Monoclinic Ta3PdSi3 from first principles

Ta3PdSi3 was built from Zr3CoSi3 (C2/m) by replacing Co by Pd, then replacing Zr by Ta.

r2SCAN: meta-GGA DFT (VASP), gave the structure
PBEsol: plane-wave DFT (VASP), relaxed for itself
MACE-MPA-0: machine-learned potential, relaxed for itself

Computing times, on virtual CPUs of a shared Intel Xeon server
Method | k-points | One run
r2SCAN (VASP) | 9×9×3 | not given
r2SCAN (GPAW) | 9×9×3 | 16 min on 8 CPUs
PBEsol (VASP) | 9×9×3 | not given
TM (VASP) | 9×9×3 | not given
MACE-MPA-0 | n/a | under 1 s on 1 CPU
One run is the wall time to compute the 14-atom cell from scratch, at fixed geometry with those k-points, plus any analysis of its bands, orbitals and charges, which differs between methods.

The density of states is a broadened average over interpolated bands, and can be 20% or more from the value at the Fermi level itself. A review of the runs doubts the density of states, as the average over energy may be far from the value at the Fermi level itself, and can even change the other way.

The crystal is monoclinic (C2/m). Its primitive cell in extended XYZ format, in Å:
14
Lattice="-1.8293 -5.0121 -0.0286 1.8293 -5.0121 -0.0286 0 4.4397 11.652" pbc="T T T"
Si 0 -1.756 5.304
Si 0 -3.829 6.291
Si 0 0.283 10.757
Si 0 -5.867 0.838
Si 0 -1.346 9.005
Si 0 -4.239 2.59
Pd 0 -0.078 7.03
Pd 0 -5.507 4.565
Ta 0 -8.329 4.212
Ta 0 2.744 7.382
Ta 0 2.984 10.774
Ta 0 -8.568 0.821
Ta 0 -1.545 2.533
Ta 0 -4.039 9.062

At 0 K, MACE-MPA-0 finds no imaginary vibration in a supercell of 56 atoms.

Method | Formation energy (eV/atom) | Volume per atom (Å³) | Bulk modulus (GPa) | Density of states within 0.4 eV of E_F (states/eV per atom)
r2SCAN | −0.465 | 15.23 | n/a | 0.38
PBEsol | −0.519 | 15.06 | n/a | 0.41
MACE-MPA-0 | −0.469 | 15.13 | 226 | n/a

It has no band gap in r2SCAN, and the states at the Fermi level are mainly Ta d.